Relaxed structures: Cu2AgInTiSe4

In Cu2AgInTiSe4, every Ag atom was replaced by Li, Na or Au. Each began in the structure of Cu2AgInTiSe4, and the atoms and the lattice relaxed within its symmetry.

LiCu2InTiSe4 (P-42m), unstable to distortion according to a learned potential, relaxed in PBEsol (VASP):
{"group": "P-42m", "cell": {"a": 5.782, "c": 6.657}, "sites": [["Cu", "2f", 0, 0.5, 0.5], ["In", "1a", 0, 0, 0], ["Li", "1d", 0.5, 0.5, 0], ["Se", "4n", 0.2614, 0.2614, 0.2958], ["Ti", "1b", 0.5, 0.5, 0.5]]}

LiCu2InTiSe4 (P-42m), unstable to distortion according to a learned potential, relaxed in r2SCAN (VASP):
{"group": "P-42m", "cell": {"a": 5.864, "c": 6.672}, "sites": [["Cu", "2f", 0, 0.5, 0.5], ["In", "1a", 0, 0, 0], ["Li", "1d", 0.5, 0.5, 0], ["Se", "4n", 0.2646, 0.2646, 0.2949], ["Ti", "1b", 0.5, 0.5, 0.5]]}

NaCu2InTiSe4 (P-42m), unstable to distortion according to a learned potential, relaxed in PBEsol (VASP):
{"group": "P-42m", "cell": {"a": 5.737, "c": 7.053}, "sites": [["Cu", "2f", 0, 0.5, 0.5], ["In", "1a", 0, 0, 0], ["Na", "1d", 0.5, 0.5, 0], ["Se", "4n", 0.2546, 0.2546, 0.3102], ["Ti", "1b", 0.5, 0.5, 0.5]]}

NaCu2InTiSe4 (P-42m), unstable to distortion according to a learned potential, relaxed in r2SCAN (VASP):
{"group": "P-42m", "cell": {"a": 5.816, "c": 7.08}, "sites": [["Cu", "2f", 0, 0.5, 0.5], ["In", "1a", 0, 0, 0], ["Na", "1d", 0.5, 0.5, 0], ["Se", "4n", 0.258, 0.258, 0.3097], ["Ti", "1b", 0.5, 0.5, 0.5]]}

Cu2AuInTiSe4 (P-42m), unstable to distortion according to a learned potential, relaxed in PBEsol (VASP):
{"group": "P-42m", "cell": {"a": 5.917, "c": 6.201}, "sites": [["Au", "1d", 0.5, 0.5, 0], ["Cu", "2f", 0, 0.5, 0.5], ["In", "1a", 0, 0, 0], ["Se", "4n", 0.262, 0.262, 0.2891], ["Ti", "1b", 0.5, 0.5, 0.5]]}

Cu2AuInTiSe4 (P-42m), unstable to distortion according to a learned potential, relaxed in r2SCAN (VASP):
{"group": "P-42m", "cell": {"a": 5.978, "c": 6.291}, "sites": [["Au", "1d", 0.5, 0.5, 0], ["Cu", "2f", 0, 0.5, 0.5], ["In", "1a", 0, 0, 0], ["Se", "4n", 0.2632, 0.2632, 0.2916], ["Ti", "1b", 0.5, 0.5, 0.5]]}

NaCu2InTiSe4 (P-42m), held on the lattice of Cu2AgInTiSe4, relaxed in HSE06 (VASP):
{"group": "P-42m", "cell": {"a": 5.997, "c": 6.51}, "sites": [["Cu", "2f", 0, 0.5, 0.5], ["In", "1a", 0, 0, 0], ["Na", "1d", 0.5, 0.5, 0], ["Se", "4n", 0.2629, 0.2629, 0.3044], ["Ti", "1b", 0.5, 0.5, 0.5]]}

NaCu2InTiSe4 (P-42m), held on the lattice of Cu2AgInTiSe4, relaxed in PBEsol (VASP):
{"group": "P-42m", "cell": {"a": 5.865, "c": 6.378}, "sites": [["Cu", "2f", 0, 0.5, 0.5], ["In", "1a", 0, 0, 0], ["Na", "1d", 0.5, 0.5, 0], ["Se", "4n", 0.255, 0.255, 0.3037], ["Ti", "1b", 0.5, 0.5, 0.5]]}

NaCu2InTiSe4 (P-42m), held on the lattice of Cu2AgInTiSe4, relaxed in r2SCAN (VASP):
{"group": "P-42m", "cell": {"a": 5.918, "c": 6.51}, "sites": [["Cu", "2f", 0, 0.5, 0.5], ["In", "1a", 0, 0, 0], ["Na", "1d", 0.5, 0.5, 0], ["Se", "4n", 0.2582, 0.2582, 0.3039], ["Ti", "1b", 0.5, 0.5, 0.5]]}
